Relaxed structures: Cd3Hg2Se2Te3

In Cd3Hg2Se2Te3, one Cd atom in 9 (next to 4 Te) was replaced by V, Zn or In. All runs used one cell of 30 atoms, in which the atoms and the lattice relaxed.

Cd3Hg2Se2Te3 (Cm), relaxed in r2SCAN:
{"group": "Cm", "cell": {"a": 15.014, "b": 4.546, "c": 11.071, "beta": 119.83}, "sites": [["Cd", "2a", 0.1063, 0.5, 0.4009], ["Cd", "2a", 0.2997, 0.5, 0.1893], ["Cd", "2a", 0.4862, 0.5, 0.9847], ["Hg", "2a", 0.1966, 0, 0.8123], ["Hg", "2a", 0.4098, 0, 0.61], ["Se", "2a", 0.001, 0, 0.7539], ["Se", "2a", 0.2962, 0.5, 0.9471], ["Te", "2a", 0.0953, 0.5, 0.1392], ["Te", "2a", 0.2065, 0, 0.5625], ["Te", "2a", 0.4025, 0, 0.3501]]}

V substituting for Cd (next to 4 Te) in Cd3Hg2Se2Te3 (Cm), 1 in 9, spin-polarized, relaxed in r2SCAN:
30
Lattice="-7.4744 -6.7787 0.0159 -7.4744 6.7787 0.0159 5.4564 0 -9.6571" pbc="T T T"
Te -1.327 -4.528 -8.263
Te -1.383 0 -8.319
Te -1.327 4.528 -8.263
Cd -6.003 -2.236 -7.786
Cd 1.427 0 -7.813
Cd -6.003 2.236 -7.786
Te -5.412 -4.519 -6.237
Te -5.201 0 -6.215
Te -5.412 4.519 -6.237
V -2.521 0 -5.858
Cd -2.633 -4.483 -5.76
Cd -2.633 4.483 -5.76
Te -2.085 -2.133 -4.258
Te -2.085 2.133 -4.258
Te -9.46 0 -4.227
Hg -6.66 0 -3.778
Hg -6.756 -4.551 -3.737
Hg -6.756 4.551 -3.737
Se -6.142 -2.279 -2.383
Se -6.142 2.279 -2.383
Se -13.592 0 -2.316
Hg -3.527 -2.266 -1.787
Hg -10.956 0 -1.811
Hg -3.527 2.266 -1.787
Se -10.23 -2.26 -0.485
Se -2.775 0 -0.49
Se -10.23 2.26 -0.485
Cd -7.59 -2.306 -0.154
Cd -7.59 2.306 -0.154
Cd -0.131 0 -0.125

V substituting for Cd (next to 4 Te) in Cd3Hg2Se2Te3 (Cm), 1 in 9, spin-polarized, relaxed in PBEsol:
30
Lattice="-7.3968 -6.7099 -0.0034 -7.3968 6.7099 -0.0034 5.3751 0 -9.5514" pbc="T T T"
Te -1.328 -4.48 -8.201
Te -1.434 0 -8.158
Te -1.328 4.48 -8.201
Cd -5.956 -2.218 -7.743
Cd 1.366 0 -7.718
Cd -5.956 2.218 -7.743
Te -5.379 -4.467 -6.191
Te -5.146 0 -6.187
Te -5.379 4.467 -6.191
V -2.552 0 -5.762
Cd -2.628 -4.439 -5.731
Cd -2.628 4.439 -5.731
Te -2.066 -2.1 -4.254
Te -2.066 2.1 -4.254
Te -9.377 0 -4.232
Hg -6.608 0 -3.761
Hg -6.686 -4.492 -3.697
Hg -6.686 4.492 -3.697
Se -6.076 -2.242 -2.371
Se -6.076 2.242 -2.371
Se -13.459 0 -2.331
Hg -3.476 -2.238 -1.788
Hg -10.843 0 -1.826
Hg -3.476 2.238 -1.788
Se -10.113 -2.235 -0.525
Se -2.762 0 -0.484
Se -10.113 2.235 -0.525
Cd -7.501 -2.257 -0.152
Cd -7.501 2.257 -0.152
Cd -0.14 0 -0.12

Zn substituting for Cd (next to 4 Te) in Cd3Hg2Se2Te3 (Cm), 1 in 9, relaxed in r2SCAN:
30
Lattice="-7.4773 -6.7861 0.0179 -7.4773 6.7861 0.0179 5.4611 0 -9.5661" pbc="T T T"
Te -1.318 -4.537 -8.211
Te -1.318 4.537 -8.211
Te -1.431 0 -8.07
Cd -6.001 -2.25 -7.732
Cd 1.384 0 -7.722
Cd -6.001 2.25 -7.732
Te -5.388 -4.521 -6.182
Te -5.237 0 -6.186
Te -5.388 4.521 -6.182
Cd -2.611 -4.5 -5.716
Zn -2.633 0 -5.703
Cd -2.611 4.5 -5.716
Te -2.038 -2.146 -4.262
Te -2.038 2.146 -4.262
Te -9.458 0 -4.172
Hg -6.666 0 -3.756
Hg -6.738 -4.528 -3.7
Hg -6.738 4.528 -3.7
Se -6.143 -2.259 -2.328
Se -13.598 0 -2.307
Se -6.143 2.259 -2.328
Hg -3.514 -2.246 -1.84
Hg -10.978 0 -1.769
Hg -3.514 2.246 -1.84
Se -10.221 -2.282 -0.509
Se -2.795 0 -0.483
Se -10.221 2.282 -0.509
Cd -7.589 -2.246 -0.082
Cd -0.153 0 -0.139
Cd -7.589 2.246 -0.082

Zn substituting for Cd (next to 4 Te) in Cd3Hg2Se2Te3 (Cm), 1 in 9, relaxed in PBEsol:
30
Lattice="-7.4082 -6.7188 0.0195 -7.4082 6.7188 0.0195 5.4128 0 -9.497" pbc="T T T"
Te -1.299 -4.491 -8.15
Te -1.299 4.491 -8.15
Te -1.409 0 -8.013
Cd -5.939 -2.225 -7.673
Cd 1.38 0 -7.669
Cd -5.939 2.225 -7.673
Te -5.342 -4.476 -6.132
Te -5.197 0 -6.131
Te -5.342 4.476 -6.132
Cd -2.589 -4.454 -5.682
Zn -2.608 0 -5.669
Cd -2.589 4.454 -5.682
Te -2.026 -2.128 -4.231
Te -2.026 2.128 -4.231
Te -9.377 0 -4.147
Hg -6.681 -4.483 -3.666
Hg -6.609 0 -3.711
Hg -6.681 4.483 -3.666
Se -6.085 -2.238 -2.311
Se -13.475 0 -2.289
Se -6.085 2.238 -2.311
Hg -3.475 -2.227 -1.818
Hg -10.873 0 -1.76
Hg -3.475 2.227 -1.818
Se -10.125 -2.256 -0.503
Se -2.766 0 -0.482
Se -10.125 2.256 -0.503
Cd -7.515 -2.223 -0.082
Cd -0.147 0 -0.137
Cd -7.515 2.223 -0.082

In substituting for Cd (next to 4 Te) in Cd3Hg2Se2Te3 (Cm), 1 in 9, relaxed in r2SCAN:
30
Lattice="-7.4742 -6.9 -0.0137 -7.4742 6.9 -0.0137 5.4182 0 -9.6198" pbc="T T T"
Te -1.368 -4.613 -8.309
Te -1.399 0 -8.312
Te -1.368 4.613 -8.309
Cd -6.039 -2.308 -7.85
Cd -6.039 2.308 -7.85
Cd 1.433 0 -7.767
Te -5.459 -4.586 -6.281
Te -5.471 0 -6.261
Te -5.459 4.586 -6.281
Cd -2.678 -4.596 -5.812
In -2.693 0 -5.787
Cd -2.678 4.596 -5.812
Te -2.048 -2.284 -4.271
Te -9.505 0 -4.322
Te -2.048 2.284 -4.271
Hg -6.668 -4.628 -3.691
Hg -6.668 4.628 -3.691
Hg -6.748 0 -3.599
Se -6.126 -2.315 -2.388
Se -13.579 0 -2.389
Se -6.126 2.315 -2.388
Hg -10.923 0 -1.845
Hg -3.509 -2.286 -1.733
Hg -3.509 2.286 -1.733
Se -10.214 -2.297 -0.57
Se -10.214 2.297 -0.57
Se -2.758 0 -0.506
Cd -7.587 -2.345 -0.16
Cd -7.587 2.345 -0.16
Cd -0.11 0 -0.142

In substituting for Cd (next to 4 Te) in Cd3Hg2Se2Te3 (Cm), 1 in 9, relaxed in PBEsol:
30
Lattice="-7.402 -6.8254 -0.016 -7.402 6.8254 -0.016 5.3628 0 -9.5356" pbc="T T T"
Te -1.376 0 -8.251
Te -1.354 -4.563 -8.233
Te -1.354 4.563 -8.233
Cd -5.98 -2.288 -7.782
Cd -5.98 2.288 -7.782
Cd 1.421 0 -7.7
Te -5.41 -4.538 -6.222
Te -5.434 0 -6.212
Te -5.41 4.538 -6.222
Cd -2.655 -4.554 -5.764
Cd -2.655 4.554 -5.764
In -2.666 0 -5.74
Te -9.413 0 -4.279
Te -2.028 -2.276 -4.227
Te -2.028 2.276 -4.227
Hg -6.617 -4.575 -3.663
Hg -6.617 4.575 -3.663
Hg -6.677 0 -3.593
Se -6.068 -2.288 -2.37
Se -13.45 0 -2.374
Se -6.068 2.288 -2.37
Hg -10.824 0 -1.83
Hg -3.475 -2.26 -1.733
Hg -3.475 2.26 -1.733
Se -10.117 -2.273 -0.57
Se -10.117 2.273 -0.57
Se -2.73 0 -0.506
Cd -7.513 -2.318 -0.154
Cd -7.513 2.318 -0.154
Cd -0.106 0 -0.134
